Relaxed structures: Ba2SrTi3O9

In Ba2SrTi3O9, every Ti atom was replaced by Zr, Ru, Sn or Hf. Each began in the structure of Ba2SrTi3O9, and the atoms and the lattice relaxed within its symmetry.

Ba2SrHf3O9 (P4/mmm), relaxed in PBEsol (VASP):
{"group": "P4/mmm", "cell": {"a": 4.129, "c": 12.388}, "sites": [["Ba", "2g", 0, 0, 0.3319], ["Hf", "1d", 0.5, 0.5, 0.5], ["Hf", "2h", 0.5, 0.5, 0.1643], ["O", "1c", 0.5, 0.5, 0], ["O", "2e", 0, 0.5, 0.5], ["O", "2h", 0.5, 0.5, 0.3324], ["O", "4i", 0, 0.5, 0.1623], ["Sr", "1a", 0, 0, 0]]}

Ba2SrZr3O9 (Pm), held on the lattice of Ba2SrTi3O9, relaxed in PBEsol (VASP):
{"group": "Pm", "cell": {"a": 3.968, "b": 3.936, "c": 11.899, "beta": 90.14}, "sites": [["Ba", "1a", 0.9957, 0, 0.3312], ["Ba", "1a", 0.9991, 0, 0.6685], ["O", "1a", 0.4762, 0, 0.1671], ["O", "1a", 0.5043, 0, 0.5093], ["O", "1a", 0.5359, 0, 0.8543], ["O", "1b", 0.0062, 0.5, 0.8301], ["O", "1b", 0.4422, 0.5, 0.0008], ["O", "1b", 0.4788, 0.5, 0.3327], ["O", "1b", 0.4828, 0.5, 0.6688], ["O", "1b", 0.994, 0.5, 0.1606], ["O", "1b", 0.995, 0.5, 0.4963], ["Sr", "1a", 0.021, 0, 0.0005], ["Zr", "1b", 0.4958, 0.5, 0.4999], ["Zr", "1b", 0.5041, 0.5, 0.1639], ["Zr", "1b", 0.5088, 0.5, 0.8361]]}
